Crystal record: Pd2AuTe6 (P-31m)

The starting structure is a calculated one from the Alexandria database (agm005690059).

Method
We optimised the atoms and lattice with plane-wave r2SCAN in our DFT code, keeping the symmetry. We then ran the hybrid HSE06 (our DFT code) on the result. For comparison we relaxed it with PBEsol (our DFT code) and the machine-learned potential PET-OMAD-S.

Computing times, on virtual CPUs of a shared AMD EPYC server
Method | k-points | One run
r2SCAN (our DFT code) | 5×5×7 | 65 s on 1 CPU
r2SCAN (VASP) | 5×5×7 | not given
PBEsol (our DFT code) | 5×5×7 | 36 s on 1 CPU
HSE06 (our DFT code) | 5×5×7 | 50 s on 8 CPUs
PET-OMAD-S | n/a | under 1 s on 1 CPU
One run is the wall time to compute the 9-atom cell from scratch, at fixed geometry with those k-points, plus any analysis of its bands, orbitals and charges, which differs between methods.

HSE06 tends to make a metal's bands too wide and its moments too large, so a GGA is often nearer to measurement. The density of states is a broadened average over interpolated bands, and can be 20% or more from the value at the Fermi level itself.

Structure
The crystal is trigonal (P-31m). Its primitive cell in extended XYZ format, in Å:
9
Lattice="7.1331 0 0 -3.5666 6.1775 0 0 0 5.1751" pbc="T T T"
Pd 0 4.118 0
Pd 3.567 2.059 0
Te 2.458 0 1.407
Te 4.675 0 3.768
Te -1.229 2.129 1.407
Te -2.338 4.049 3.768
Te 2.338 4.049 1.407
Te 1.229 2.129 3.768
Au 0 0 0

Stability
At 0 K, PBEsol finds no imaginary vibration at the zone centre.

Properties
Property | r2SCAN | HSE06 | PBEsol | PET-OMAD-S
Formation energy (eV/atom) | −0.239 | n/a | −0.275 | −0.258
Volume per atom (Å³) | 25.34 | n/a | 24.32 | 24.29
Bulk modulus (GPa) | n/a | n/a | 75 | 73
Density of states at E_F (states/eV per atom) | 0.52 | 0.45 | 0.52 | n/a

It has no band gap in r2SCAN. It has none in HSE06 either.